Orthorhombic Ni10InSn5 from first principles

Ni10InSn5 was modelled from Ni5In3 (Cmmm) by replacing 83.3% of the In by Sn in an ordered pattern.

How was it computed?
We optimised the atoms and lattice with plane-wave r2SCAN, keeping the symmetry. For comparison we relaxed it with the hybrid HSE06 and PBEsol.

Computing times, on virtual CPUs of a shared AMD EPYC server
Method | k-points | One run
r2SCAN | 6×6×6 | 78 s on 2 CPUs
PBEsol | 6×6×6 | 1.7 min on 1 CPU
r2SCAN (second run) | 6×6×6 | 88 s on 1 CPU
HSE03 | 6×6×6 | 76 s on 16 CPUs
HSE06 | 6×6×6 | 67 s on 16 CPUs
One run is the wall time to compute the 16-atom cell from scratch, at fixed geometry with those k-points, plus any analysis of its bands, orbitals and charges, which differs between methods.

A machine-learned potential finds that this structure, once disturbed, distorts and gains at least 22 meV per atom. The properties listed below are for a state with no moment on Ni. HSE06 tends to make a metal's bands too wide and its moments too large, so a GGA is often nearer to measurement. The density of states is a broadened average over interpolated bands, and can be 20% or more from the value at the Fermi level itself.

What does the calculation predict?
Formation energy (eV/atom): r2SCAN gives −0.063, HSE06 gives −0.170, PBEsol gives −0.159
Volume per atom (Å³): r2SCAN gives 14.03, HSE06 gives 13.98, PBEsol gives 13.88
Bulk modulus (GPa): PBEsol gives 158
Density of states within 0.4 eV of E_F (states/eV per atom): r2SCAN gives 0.56, HSE06 gives 0.36, PBEsol gives 0.58

It has no band gap in r2SCAN, and the states at the Fermi level are mainly Ni d. It has none in HSE03 or HSE06 either.

What is known of its stability?
At 0 K, PBEsol finds no imaginary vibration at the zone centre.

Where are the atoms?
The crystal is orthorhombic (Immm). Its primitive cell in extended XYZ format, in Å:
16
Lattice="3.3639 4.0595 4.1085 -3.3639 -4.0595 4.1085 3.3639 -4.0595 4.1085" pbc="T T T"
Ni 0 0 0
Ni 0 0 4.109
Ni -1.643 -2.039 4.109
Ni 5.007 -2.02 8.217
Ni 1.721 -2.02 8.217
Ni 1.643 -2.039 4.109
Ni -1.417 -4.06 6.142
Ni 1.947 0 6.183
Ni 1.417 -4.06 6.142
Ni 4.781 0 6.183
Sn 0 -4.06 4.109
Sn 3.364 -2.377 10.294
Sn 3.364 -2.377 6.14
Sn 0 -1.682 6.185
Sn 0 -1.682 2.032
In 3.364 0 4.109